Relaxed structures: SnSi5C2

Shear strain was applied to SnSi5C2 between [010] and [100]. The strain is the decrease of the right angle between them, in hundredths of a radian. Indices refer to the conventional cell of the ordered crystal (Pmm2). Only the atoms relaxed in the strained cells.

SnSi5C2 (Pmm2), unstable to distortion according to a learned potential, relaxed in PBEsol (VASP):
{"group": "Pmm2", "cell": {"a": 2.682, "b": 8.336, "c": 5.175}, "sites": [["C", "1a", 0, 0, 0.5523], ["C", "1c", 0.5, 0, 0.7131], ["Si", "1b", 0, 0.5, 0.3432], ["Si", "2g", 0, 0.1952, 0.3362], ["Si", "2h", 0.5, 0.1836, 0.9416], ["Sn", "1d", 0.5, 0.5, 0.8359]]}

SnSi5C2 (Pmm2), unstable to distortion according to a learned potential, relaxed in SCAN+rVV10 (VASP):
{"group": "Pmm2", "cell": {"a": 2.714, "b": 8.263, "c": 5.155}, "sites": [["C", "1a", 0, 0, 0.5477], ["C", "1c", 0.5, 0, 0.7139], ["Si", "1b", 0, 0.5, 0.3512], ["Si", "2g", 0, 0.1946, 0.3272], ["Si", "2h", 0.5, 0.1829, 0.9447], ["Sn", "1d", 0.5, 0.5, 0.8433]]}

SnSi5C2 (Pmm2), unstable to distortion according to a learned potential, relaxed in vdW-DF-cx (SIESTA):
{"group": "Pmm2", "cell": {"a": 2.725, "b": 8.408, "c": 5.217}, "sites": [["C", "1a", 0, 0, 0.5504], ["C", "1c", 0.5, 0, 0.7144], ["Si", "1b", 0, 0.5, 0.3454], ["Si", "2g", 0, 0.195, 0.3347], ["Si", "2h", 0.5, 0.1838, 0.942], ["Sn", "1d", 0.5, 0.5, 0.8366]]}

SnSi5C2 (Pmm2), +1.8% shear strain between [010] and [100], relaxed in r2SCAN (VASP):
{"group": "P2", "cell": {"a": 2.73, "b": 5.18, "c": 8.306, "beta": 91.03}, "sites": [["C", "1a", 0, 0.5471, 0], ["C", "1c", 0.5, 0.7128, 0], ["Si", "1b", 0, 0.3559, 0.5], ["Si", "2e", 0.0032, 0.3255, 0.1933], ["Si", "2e", 0.4965, 0.944, 0.8176], ["Sn", "1d", 0.5, 0.8454, 0.5]]}

SnSi5C2 (Pmm2), +1.8% shear strain between [010] and [100], relaxed in PBEsol (VASP):
{"group": "P2", "cell": {"a": 2.683, "b": 5.171, "c": 8.335, "beta": 91.03}, "sites": [["C", "1a", 0, 0.552, 0], ["C", "1c", 0.5, 0.713, 0], ["Si", "1b", 0, 0.3437, 0.5], ["Si", "2e", 0.0049, 0.3361, 0.1953], ["Si", "2e", 0.4951, 0.9415, 0.8164], ["Sn", "1d", 0.5, 0.8363, 0.5]]}

SnSi5C2 (Pmm2), +1.8% shear strain between [010] and [100], relaxed in vdW-DF-cx (SIESTA):
{"group": "P2", "cell": {"a": 2.725, "b": 5.217, "c": 8.413, "beta": 91.03}, "sites": [["C", "1a", 0, 0.5501, 0], ["C", "1c", 0.5, 0.7141, 0], ["Si", "1b", 0, 0.3461, 0.5], ["Si", "2e", 0.0048, 0.3346, 0.1949], ["Si", "2e", 0.4952, 0.9415, 0.8163], ["Sn", "1d", 0.5, 0.8374, 0.5]]}

SnSi5C2 (Pmm2), +3.6% shear strain between [010] and [100], relaxed in r2SCAN (VASP):
{"group": "P2", "cell": {"a": 2.73, "b": 5.18, "c": 8.307, "beta": 92.06}, "sites": [["C", "1a", 0, 0.5471, 0], ["C", "1c", 0.5, 0.7127, 0], ["Si", "1b", 0, 0.356, 0.5], ["Si", "2e", 0.0067, 0.3255, 0.1933], ["Si", "2e", 0.493, 0.944, 0.8177], ["Sn", "1d", 0.5, 0.845, 0.5]]}

SnSi5C2 (Pmm2), +3.6% shear strain between [010] and [100], relaxed in PBEsol (VASP):
{"group": "P2", "cell": {"a": 2.683, "b": 5.171, "c": 8.336, "beta": 92.06}, "sites": [["C", "1a", 0, 0.5518, 0], ["C", "1c", 0.5, 0.7127, 0], ["Si", "1b", 0, 0.3445, 0.5], ["Si", "2e", 0.0095, 0.336, 0.1953], ["Si", "2e", 0.4904, 0.9413, 0.8165], ["Sn", "1d", 0.5, 0.8366, 0.5]]}

SnSi5C2 (Pmm2), +3.6% shear strain between [010] and [100], relaxed in vdW-DF-cx (SIESTA):
{"group": "P2", "cell": {"a": 2.725, "b": 5.217, "c": 8.414, "beta": 92.06}, "sites": [["C", "1a", 0, 0.5499, 0], ["C", "1c", 0.5, 0.7137, 0], ["Si", "1b", 0, 0.3468, 0.5], ["Si", "2e", 0.0098, 0.3345, 0.1949], ["Si", "2e", 0.4904, 0.9413, 0.8164], ["Sn", "1d", 0.5, 0.8378, 0.5]]}

SnSi5C2 (Pmm2), +5.4% shear strain between [010] and [100], relaxed in r2SCAN (VASP):
{"group": "P2", "cell": {"a": 2.731, "b": 5.18, "c": 8.308, "beta": 93.1}, "sites": [["C", "1a", 0, 0.547, 0], ["C", "1c", 0.5, 0.7124, 0], ["Si", "1b", 0, 0.3566, 0.5], ["Si", "2e", 0.0105, 0.3257, 0.1933], ["Si", "2e", 0.4891, 0.9439, 0.8177], ["Sn", "1d", 0.5, 0.8448, 0.5]]}

SnSi5C2 (Pmm2), +5.4% shear strain between [010] and [100], relaxed in PBEsol (VASP):
{"group": "P2", "cell": {"a": 2.683, "b": 5.171, "c": 8.338, "beta": 93.09}, "sites": [["C", "1a", 0, 0.5515, 0], ["C", "1c", 0.5, 0.7123, 0], ["Si", "1b", 0, 0.3454, 0.5], ["Si", "2e", 0.0145, 0.3359, 0.1953], ["Si", "2e", 0.4857, 0.9412, 0.8166], ["Sn", "1d", 0.5, 0.8367, 0.5]]}

SnSi5C2 (Pmm2), +5.4% shear strain between [010] and [100], relaxed in SCAN+rVV10 (VASP):
{"group": "P2", "cell": {"a": 2.716, "b": 5.155, "c": 8.266, "beta": 93.1}, "sites": [["C", "1a", 0, 0.5471, 0], ["C", "1c", 0.5, 0.7131, 0], ["Si", "1b", 0, 0.3531, 0.5], ["Si", "2e", 0.0102, 0.3273, 0.1946], ["Si", "2e", 0.4893, 0.9442, 0.8173], ["Sn", "1d", 0.5, 0.8437, 0.5]]}

SnSi5C2 (Pmm2), +5.4% shear strain between [010] and [100], relaxed in vdW-DF-cx (SIESTA):
{"group": "P2", "cell": {"a": 2.726, "b": 5.217, "c": 8.416, "beta": 93.09}, "sites": [["C", "1a", 0, 0.5499, 0], ["C", "1c", 0.5, 0.7136, 0], ["Si", "1b", 0, 0.3471, 0.5], ["Si", "2e", 0.0148, 0.3348, 0.1949], ["Si", "2e", 0.4851, 0.9413, 0.8164], ["Sn", "1d", 0.5, 0.8372, 0.5]]}
